Relaxed structures: GeSi7

One point defect at a time was put into GeSi7: Si vacancy (site 1 of 7); Si vacancy (site 4 of 7); Si interstitial. The perfect cell has 48 atoms. Its lattice was held, and the atoms relaxed.

GeSi7 (C2/m), relaxed in PBEsol:
{"group": "C2/m", "cell": {"a": 6.693, "b": 3.862, "c": 25.303, "beta": 95.04}, "sites": [["Ge", "4i", 0.1724, 0, 0.5176], ["Si", "4i", 0.0464, 0, 0.1394], ["Si", "4i", 0.0477, 0.5, 0.6431], ["Si", "4i", 0.0777, 0, 0.2328], ["Si", "4i", 0.0789, 0.5, 0.7365], ["Si", "4i", 0.1717, 0.5, 0.0154], ["Si", "4i", 0.203, 0.5, 0.1087], ["Si", "4i", 0.2043, 0, 0.6125]]}

A neutral Si vacancy (site 1 of 7) in GeSi7 (C2/m), 48-atom cell, relaxed in PBEsol:
47
Lattice="5.796 3.3463 -0.0012 0.0016 6.6898 -0.0006 -0.0045 -2.2322 25.2058" pbc="T T T"
Si 1.967 1.104 0.575
Si 3.852 4.539 0.593
Si 5.729 7.791 0.577
Si 2.059 1.049 2.961
Si 3.84 4.639 2.99
Si 5.632 7.746 2.967
Si 1.904 3.35 3.511
Si 5.779 3.365 3.51
Si 3.845 6.709 4.58
Si 0.02 0.008 5.822
Si 1.936 3.333 5.822
Si 3.879 2.039 6.308
Si 2.108 5.649 6.339
Si 5.64 5.658 6.356
Si 3.878 2.145 8.711
Si 2.005 5.588 8.732
Si 5.765 5.582 8.74
Si 3.881 4.405 9.545
Si 0.041 4.456 9.543
Si 1.926 1.111 9.553
Ge 1.93 1.111 11.983
Ge 3.875 4.427 11.979
Ge 0.027 4.458 11.976
Ge 3.878 6.679 12.913
Ge 0.012 -0.011 12.958
Ge 1.941 3.334 12.957
Si 0.004 -0.006 15.384
Si 1.933 3.339 15.384
Si 3.869 6.686 15.356
Si 3.866 2.224 16.183
Si 1.941 5.572 16.183
Si 5.793 5.572 16.184
Si 3.858 2.232 18.574
Si 1.933 5.575 18.573
Si 5.786 5.575 18.575
Si 1.925 1.117 19.376
Si 3.858 4.461 19.4
Si 5.793 7.808 19.374
Si 1.917 1.121 21.76
Si 3.851 4.466 21.8
Si 5.785 7.812 21.759
Si -0.001 -0.001 22.583
Si 1.905 3.343 22.585
Si 3.852 6.715 22.581
Si 0.005 -0.003 24.971
Si 3.845 0.046 24.972
Si 1.892 3.343 24.975

A neutral Si vacancy (site 4 of 7) in GeSi7 (C2/m), 48-atom cell, relaxed in PBEsol:
47
Lattice="5.796 3.3463 -0.0012 0.0016 6.6898 -0.0006 -0.0045 -2.2322 25.2058" pbc="T T T"
Si 1.966 1.105 0.623
Si 3.851 4.541 0.646
Si 5.727 7.791 0.626
Si 2.078 1.037 3.007
Si 3.846 4.645 3.045
Si 5.628 7.736 3.015
Si 1.91 3.339 3.552
Si 5.787 3.358 3.551
Si 3.869 6.68 4.737
Si 0.023 0 5.864
Si 1.944 3.329 5.864
Si 3.884 2.047 6.365
Si 2.1 5.641 6.387
Si 5.657 5.649 6.397
Si 3.875 2.151 8.765
Si 2.002 5.591 8.781
Si 5.76 5.587 8.784
Si 1.921 1.116 9.598
Si 3.878 4.41 9.595
Si 0.039 4.46 9.592
Ge 1.926 1.114 12.029
Ge 3.873 4.43 12.028
Ge 0.025 4.46 12.024
Ge 0.009 -0.009 13.005
Ge 1.938 3.337 13.005
Ge 3.874 6.682 12.96
Si 0.001 -0.004 15.432
Si 1.931 3.341 15.431
Si 3.866 6.688 15.404
Si 3.864 2.226 16.231
Si 1.939 5.574 16.23
Si 5.791 5.574 16.232
Si 3.856 2.234 18.623
Si 1.931 5.577 18.621
Si 5.784 5.577 18.622
Si 1.923 1.119 19.423
Si 3.856 4.462 19.447
Si 5.791 7.81 19.421
Si 1.916 1.122 21.807
Si 3.849 4.468 21.847
Si 5.784 7.813 21.806
Si -0.003 0 22.63
Si 1.904 3.344 22.634
Si 3.85 6.717 22.63
Si 0.003 -0.002 25.018
Si 3.844 0.048 25.022
Si 1.891 3.344 25.024

A neutral Si interstitial in GeSi7 (C2/m), 48-atom cell, relaxed in PBEsol:
49
Lattice="5.796 3.3463 -0.0012 0.0016 6.6898 -0.0006 -0.0045 -2.2322 25.2058" pbc="T T T"
Si 1.93 1.116 0.391
Si 0.008 4.461 0.387
Si 3.866 4.455 0.389
Si 1.924 1.117 2.736
Si 0.007 4.462 2.731
Si 3.863 4.451 2.735
Si 1.931 3.344 3.515
Si 5.794 3.344 3.515
Si 3.866 6.691 3.462
Si 3.866 6.689 5.793
Si 1.929 3.343 5.868
Si 5.794 3.342 5.87
Si 3.858 2.207 6.589
Si 1.957 5.587 6.581
Si 5.773 5.583 6.584
Si 3.842 2.094 8.922
Si 5.661 5.635 8.915
Si 2.079 5.657 8.91
Si 0.168 4.55 9.733
Si 1.741 1.229 9.759
Si 3.879 4.26 9.772
Si 3.844 6.698 10.227
Ge 1.881 1.141 12.169
Ge 3.864 4.41 12.178
Ge 0.038 4.48 12.155
Ge 1.925 3.346 13.126
Ge 5.793 3.338 13.128
Ge 3.86 6.694 13.059
Si 0.001 -0.002 15.513
Si 1.932 3.347 15.511
Si 3.866 6.692 15.492
Si 3.863 2.227 16.263
Si 1.938 5.578 16.264
Si 5.793 5.578 16.26
Si -0.001 2.229 18.608
Si 3.863 2.228 18.609
Si 1.933 5.574 18.61
Si 1.931 1.114 19.375
Si 0 4.458 19.374
Si 3.864 4.46 19.372
Si 1.931 1.114 21.72
Si -0.001 4.457 21.72
Si 3.864 4.459 21.716
Si -0.002 -0.002 22.485
Si 1.933 3.345 22.483
Si 3.864 6.688 22.484
Si -0.004 -0.003 24.83
Si 1.933 3.343 24.829
Si 3.862 6.684 24.829
